Relaxed structures: PdCoO2

Films of PdCoO2 with (11-20) faces were cut to different thicknesses. Each has the bulk's composition, and bare surfaces. Indices refer to the conventional cell of the ordered crystal (R-3m). The in-plane lattice was held at the bulk's, and all atoms relaxed.

PdCoO2 (R-3m), relaxed in PBEsol (Quantum ESPRESSO):
{"group": "R-3m", "cell": {"a": 2.815, "c": 17.692}, "sites": [["Co", "3b", 0, 0, 0.5], ["O", "6c", 0, 0, 0.1128], ["Pd", "3a", 0, 0, 0]]}
